Relaxed structures: ZrVC2

A uniaxial stress strained ZrVC2 along [100]. Positive strain is tensile. Indices refer to the conventional cell of the ordered crystal (C2/m). On the cubic axes of the simpler crystal in which V and Zr aren't told apart, [100] is of the type <332>. The atoms and the rest of the lattice relaxed, so that the only stress is the imposed one.

ZrVC2 (C2/m), relaxed in PBE (VASP):
{"group": "C2/m", "cell": {"a": 10.453, "b": 3.153, "c": 5.422, "beta": 99.31}, "sites": [["C", "2a", 0, 0, 0], ["C", "2d", 0, 0.5, 0.5], ["C", "4i", 0.2429, 0, 0.7751], ["V", "4i", 0.1193, 0.5, 0.8714], ["Zr", "4i", 0.1281, 0, 0.3676]]}

ZrVC2 (C2/m), -1.6% uniaxial strain along [100], relaxed in r2SCAN (VASP):
{"group": "C2/m", "cell": {"a": 10.25, "b": 3.165, "c": 5.468, "beta": 99.68}, "sites": [["C", "2a", 0, 0, 0], ["C", "2d", 0, 0.5, 0.5], ["C", "4i", 0.2447, 0, 0.7768], ["V", "4i", 0.1236, 0.5, 0.8812], ["Zr", "4i", 0.1264, 0, 0.3695]]}

ZrVC2 (C2/m), -1.6% uniaxial strain along [100], relaxed in PBE (VASP):
{"group": "C2/m", "cell": {"a": 10.285, "b": 3.167, "c": 5.457, "beta": 99.53}, "sites": [["C", "2a", 0, 0, 0], ["C", "2d", 0, 0.5, 0.5], ["C", "4i", 0.2441, 0, 0.776], ["V", "4i", 0.1219, 0.5, 0.8779], ["Zr", "4i", 0.1272, 0, 0.369]]}

ZrVC2 (C2/m), -0.8% uniaxial strain along [100], relaxed in r2SCAN (VASP):
{"group": "C2/m", "cell": {"a": 10.333, "b": 3.158, "c": 5.456, "beta": 99.72}, "sites": [["C", "2a", 0, 0, 0], ["C", "2d", 0, 0.5, 0.5], ["C", "4i", 0.2446, 0, 0.7764], ["V", "4i", 0.1232, 0.5, 0.8797], ["Zr", "4i", 0.1265, 0, 0.3696]]}

ZrVC2 (C2/m), -0.8% uniaxial strain along [100], relaxed in PBE (VASP):
{"group": "C2/m", "cell": {"a": 10.368, "b": 3.161, "c": 5.441, "beta": 99.46}, "sites": [["C", "2a", 0, 0, 0], ["C", "2d", 0, 0.5, 0.5], ["C", "4i", 0.2436, 0, 0.7756], ["V", "4i", 0.1209, 0.5, 0.8751], ["Zr", "4i", 0.1275, 0, 0.3686]]}

ZrVC2 (C2/m), +0.8% uniaxial strain along [100], relaxed in r2SCAN (VASP):
{"group": "C2/m", "cell": {"a": 10.499, "b": 3.145, "c": 5.423, "beta": 99.58}, "sites": [["C", "2a", 0, 0, 0], ["C", "2d", 0, 0.5, 0.5], ["C", "4i", 0.2435, 0, 0.7753], ["V", "4i", 0.1208, 0.5, 0.8732], ["Zr", "4i", 0.1273, 0, 0.3683]]}

ZrVC2 (C2/m), +0.8% uniaxial strain along [100], relaxed in PBE (VASP):
{"group": "C2/m", "cell": {"a": 10.536, "b": 3.146, "c": 5.406, "beta": 99.13}, "sites": [["C", "2a", 0, 0, 0], ["C", "2d", 0, 0.5, 0.5], ["C", "4i", 0.242, 0, 0.7745], ["V", "4i", 0.1176, 0.5, 0.8676], ["Zr", "4i", 0.1287, 0, 0.3664]]}

ZrVC2 (C2/m), +1.6% uniaxial strain along [100], relaxed in r2SCAN (VASP) (doubtful):
{"group": "C2/m", "cell": {"a": 10.582, "b": 3.138, "c": 5.404, "beta": 99.32}, "sites": [["C", "2a", 0, 0, 0], ["C", "2d", 0, 0.5, 0.5], ["C", "4i", 0.2421, 0, 0.7743], ["V", "4i", 0.1185, 0.5, 0.8678], ["Zr", "4i", 0.1283, 0, 0.3664]]}

ZrVC2 (C2/m), +1.6% uniaxial strain along [100], relaxed in PBE (VASP):
{"group": "C2/m", "cell": {"a": 10.619, "b": 3.139, "c": 5.391, "beta": 98.87}, "sites": [["C", "2a", 0, 0, 0], ["C", "2d", 0, 0.5, 0.5], ["C", "4i", 0.2408, 0, 0.7737], ["V", "4i", 0.1156, 0.5, 0.8629], ["Zr", "4i", 0.1296, 0, 0.3646]]}

ZrVC2 (C2/m), +1.6% uniaxial strain along [100], other dimensions held, relaxed in r2SCAN (VASP):
{"group": "C2/m", "cell": {"a": 10.583, "b": 3.152, "c": 5.443, "beta": 99.84}, "sites": [["C", "2a", 0, 0, 0], ["C", "2d", 0, 0.5, 0.5], ["C", "4i", 0.2438, 0, 0.7752], ["V", "4i", 0.1216, 0.5, 0.8735], ["Zr", "4i", 0.1269, 0, 0.3686]]}

ZrVC2 (C2/m), +1.6% uniaxial strain along [100], other dimensions held, relaxed in PBE (VASP):
{"group": "C2/m", "cell": {"a": 10.619, "b": 3.153, "c": 5.425, "beta": 99.47}, "sites": [["C", "2a", 0, 0, 0], ["C", "2d", 0, 0.5, 0.5], ["C", "4i", 0.2424, 0, 0.7743], ["V", "4i", 0.1182, 0.5, 0.8675], ["Zr", "4i", 0.1284, 0, 0.3667]]}
